Hg3HfTi2N6 (C2/m)

This crystal was built from Mg3HfTi2N6 (C2/m) by replacing Mg by Hg.

How was it computed?
HSE06: hybrid DFT (our DFT code), gave the structure
r2SCAN: meta-GGA DFT (our DFT code), relaxed for itself
PET-OMat-S: machine-learned potential, relaxed for itself

Computing times, on virtual CPUs of a shared AMD EPYC server
Method | k-points | One run
HSE06 (our DFT code) | 6×6×5 | 79 s on 6 CPUs
r2SCAN (our DFT code) | 6×6×5 | 80 s on 1 CPU
LAK (VASP) | 6×6×5 | not given
mBEEF (VASP) | 6×6×5 | not given
RS-DDH (VASP) | 3×3×3 | not given
PET-OMat-S | n/a | under 1 s on 1 CPU
One run is the wall time to compute the 12-atom cell from scratch, at fixed geometry with those k-points, plus any analysis of its bands, orbitals and charges, which differs between methods. One run of RS-DDH (VASP) leaves out the run for its permittivity.

An atom moved by 1.0 Å as the cell relaxed, so its bonds may not be those that it was built with. The cell's proportions changed by 93% as it relaxed. Spin-orbit coupling is left out of the properties listed below, though the crystal holds Hg.

Where are the atoms?
The crystal is monoclinic (C2/m). Its primitive cell in POSCAR format:
Hg3HfTi2N6
1.0
2.6417 -4.8084 0.8523
2.6417 4.8084 0.8523
-0.1252 0 6.388
N Hg Ti Hf
6 3 2 1
Direct
0.0967 0.0967 0.6694
0.9033 0.9033 0.3306
0.7908 0.4441 0.6693
0.2092 0.5559 0.3307
0.5559 0.2092 0.3307
0.4441 0.7908 0.6693
0 0 0
0.6704 0.3296 0
0.3296 0.6704 0
0.8334 0.1666 0.5
0.1666 0.8334 0.5
0.5 0.5 0.5

What does the calculation predict?
Method | Band gap (eV) | Formation energy (eV/atom) | Volume per atom (Å³) | Bulk modulus (GPa)
HSE06 | 0.96 | −0.526 | 13.61 | n/a
r2SCAN | 0.46 | −0.645 | 13.69 | n/a
PET-OMat-S | n/a | −0.499 | 14.01 | 152

In HSE06 the gap is indirect. PBEsol in our DFT code disagrees on the band gap, giving 0.06 eV. Local-orbital PBEsol in the program CP2K disagrees on the band gap, giving 0.07 eV.

What is known of its stability?
At 0 K, HSE06 finds no imaginary vibration at the zone centre, though PBEsol in our DFT code finds it unstable, with imaginary vibration at the zone centre (down to 31i cm⁻¹).